Relaxed structures: Hg3Sb

Hydrostatic pressure was applied to Hg3Sb. The atoms and the lattice relaxed at each pressure.

Hg3Sb (Pmmm), unstable to distortion according to a learned potential, relaxed in PBEsol (Quantum ESPRESSO):
{"group": "Pmmm", "cell": {"a": 3.218, "b": 5.347, "c": 5.679}, "sites": [["Hg", "1b", 0.5, 0, 0], ["Hg", "1e", 0, 0.5, 0], ["Hg", "1h", 0.5, 0.5, 0.5], ["Sb", "1c", 0, 0, 0.5]]}

Hg3Sb (Pmmm), unstable to distortion according to a learned potential, relaxed in SCAN (VASP):
{"group": "Pmmm", "cell": {"a": 3.263, "b": 5.385, "c": 5.838}, "sites": [["Hg", "1b", 0.5, 0, 0], ["Hg", "1e", 0, 0.5, 0], ["Hg", "1h", 0.5, 0.5, 0.5], ["Sb", "1c", 0, 0, 0.5]]}

Hg3Sb (started in Pmmm), at 2 GPa, relaxed in PBEsol (Quantum ESPRESSO) (doubtful: the cells may differ in a second way, such as a distortion that only some of them made, so their differences needn't come from the stated change):
{"group": "P4/mmm", "cell": {"a": 5.447, "c": 3.172}, "sites": [["Hg", "1c", 0.5, 0.5, 0], ["Hg", "2e", 0, 0.5, 0.5], ["Sb", "1a", 0, 0, 0]]}

Hg3Sb (started in Pmmm), at 2 GPa, relaxed in SCAN (VASP) (doubtful: the cells may differ in a second way, such as a distortion that only some of them made, so their differences needn't come from the stated change):
{"group": "P4/mmm", "cell": {"a": 5.53, "c": 3.201}, "sites": [["Hg", "1c", 0.5, 0.5, 0], ["Hg", "2e", 0, 0.5, 0.5], ["Sb", "1a", 0, 0, 0]]}

Hg3Sb (started in Pmmm), at 4 GPa, relaxed in PBEsol (Quantum ESPRESSO) (doubtful: the cells may differ in a second way, such as a distortion that only some of them made, so their differences needn't come from the stated change):
{"group": "P4/mmm", "cell": {"a": 5.385, "c": 3.153}, "sites": [["Hg", "1c", 0.5, 0.5, 0], ["Hg", "2e", 0, 0.5, 0.5], ["Sb", "1a", 0, 0, 0]]}

Hg3Sb (started in Pmmm), at 4 GPa, relaxed in SCAN (VASP) (doubtful: the cells may differ in a second way, such as a distortion that only some of them made, so their differences needn't come from the stated change):
{"group": "P4/mmm", "cell": {"a": 5.461, "c": 3.173}, "sites": [["Hg", "1c", 0.5, 0.5, 0], ["Hg", "2e", 0, 0.5, 0.5], ["Sb", "1a", 0, 0, 0]]}

Hg3Sb (started in Pmmm), at 8 GPa, relaxed in PBEsol (Quantum ESPRESSO) (doubtful):
{"group": "P4/mmm", "cell": {"a": 5.249, "c": 3.162}, "sites": [["Hg", "1c", 0.5, 0.5, 0], ["Hg", "2e", 0, 0.5, 0.5], ["Sb", "1a", 0, 0, 0]]}

Hg3Sb (started in Pmmm), at 8 GPa, relaxed in SCAN (VASP) (doubtful: the cells may differ in a second way, such as a distortion that only some of them made, so their differences needn't come from the stated change):
{"group": "P4/mmm", "cell": {"a": 5.283, "c": 3.208}, "sites": [["Hg", "1c", 0.5, 0.5, 0], ["Hg", "2e", 0, 0.5, 0.5], ["Sb", "1a", 0, 0, 0]]}
